Relaxed structures: SnGeO4

Films of SnGeO4 with (001) faces were cut to different thicknesses. Each has the bulk's composition, and bare surfaces. Indices refer to the conventional cell of the ordered crystal (P21/c). On the tetragonal axes of the simpler crystal in which Ge and Sn aren't told apart, (001) is of the type {101}. The in-plane lattice was held at the bulk's, and all atoms relaxed.

The (001) surface of SnGeO4 (P21/c), 5.1 Å film, relaxed in PBEsol (VASP):
12
Lattice="5.4732 0 0 0 4.6371 0 0 0 17.2764" pbc="T T F"
O 0.008 3.701 6.532
O 2.919 3.073 6.605
Sn 1.64 4.4 7.398
Ge 4.394 2.618 7.493
O 0.503 1.494 7.919
O 3.329 0.944 8.056
O 4.525 3.262 9.22
O 1.878 3.813 9.357
Ge 3.46 0.299 9.784
Sn 0.741 2.081 9.878
O 4.935 0.754 10.671
O 2.372 1.383 10.745

The (001) surface of SnGeO4 (P21/c), 7.6 Å film, relaxed in PBEsol (VASP):
18
Lattice="5.4732 0 0 0 4.6371 0 0 0 19.8182" pbc="T T F"
O 0.114 3.802 6.502
O 3.002 3.041 6.574
Sn 1.763 4.502 7.342
Ge 4.507 2.647 7.417
O 0.514 1.568 7.943
O 3.332 0.914 8.185
O 4.503 3.288 9.135
O 1.85 3.823 9.263
Ge 3.412 0 9.909
Sn 0.675 2.319 9.909
O 4.973 0.814 10.555
O 2.32 1.349 10.683
O 3.491 3.723 11.634
O 0.836 3.069 11.876
Ge 2.316 1.99 12.401
Sn 5.06 0.135 12.476
O 3.821 1.596 13.244
O 1.236 0.835 13.316

The (001) surface of SnGeO4 (P21/c), 10.2 Å film, relaxed in PBEsol (VASP):
24
Lattice="5.4732 0 0 0 4.6371 0 0 0 22.3601" pbc="T T F"
O 0.116 3.773 6.496
O 3.007 3.032 6.571
Sn 1.762 4.47 7.343
Ge 4.505 2.648 7.434
O 0.511 1.533 7.926
O 3.319 0.917 8.191
O 4.521 3.268 9.148
O 1.85 3.809 9.264
Ge 3.398 0.03 9.905
Sn 0.71 2.226 9.883
O 4.968 0.766 10.595
O 2.335 1.35 10.769
O 3.457 3.669 11.592
O 0.824 3.084 11.766
Ge 2.394 2.349 12.455
Sn 5.082 4.544 12.477
O 3.942 1.491 13.096
O 1.271 0.95 13.212
O 2.473 3.236 14.169
O 5.281 3.852 14.435
Ge 1.287 0.329 14.926
Sn 4.03 2.151 15.017
O 2.785 0.714 15.789
O 0.203 1.454 15.864
